Sn2ZnS3 (P-3m1)

Sn2ZnS3 was derived from Pb2ZnTe3 (P-3m1; itself made from PbTe by substitution) by replacing Pb by Sn, then replacing Te by S.

r2SCAN: meta-GGA DFT (VASP), gave the structure
PBE: plane-wave DFT (Quantum ESPRESSO), relaxed for itself
PET-OMAD-S: machine-learned potential, relaxed for itself

Computing times, on virtual CPUs of a shared server
Method | k-points | One run
r2SCAN (VASP) | 11×11×4 | not given
PBE (Quantum ESPRESSO) | 11×11×4 | 4.4 min on 8 CPUs
PET-OMAD-S | n/a | under 1 s on 1 CPU
One run is the wall time to compute the 6-atom cell from scratch, at fixed geometry with those k-points, plus any analysis of its bands, orbitals and charges, which differs between methods.

A machine-learned potential finds that this structure, once disturbed, distorts and gains at least 60 meV per atom. The density of states is a broadened average over interpolated bands, and can be 20% or more from the value at the Fermi level itself. The orbitals' densities at the program's own Fermi level add up to more than the r2SCAN density of states. Two such values in three are over 10% too low, and some by half. The formation energy's elemental references include the S8 molecule.

Formation energy (eV/atom): r2SCAN gives −0.431, PBE gives −0.397, PET-OMAD-S gives −0.468
Volume per atom (Å³): r2SCAN gives 21.61, PBE gives 22.05, PET-OMAD-S gives 20.71
Bulk modulus (GPa): PET-OMAD-S gives 68
Density of states at E_F (states/eV per atom): r2SCAN gives 0.04, PBE gives 0.04
Highest phonon at Γ (cm⁻¹): PET-OMAD-S gives 257

It has no band gap in r2SCAN, and the states at the Fermi level are mainly Sn p and S p.

At 0 K, local-orbital PBE in the program CP2K finds it unstable, with imaginary vibration at the zone centre (down to 153i cm⁻¹).

data_Sn2ZnS3
_symmetry_space_group_name_H-M 'P-3m1'
_symmetry_Int_Tables_number 164
_cell_length_a 3.921
_cell_length_b 3.921
_cell_length_c 9.735
_cell_angle_alpha 90
_cell_angle_beta 90
_cell_angle_gamma 120
loop_
_atom_site_label
_atom_site_fract_x
_atom_site_fract_y
_atom_site_fract_z
Zn1 0 0 0
S1 0.6667 0.3333 0.137
S2 0 0 0.5
Sn1 0.3333 0.6667 0.3197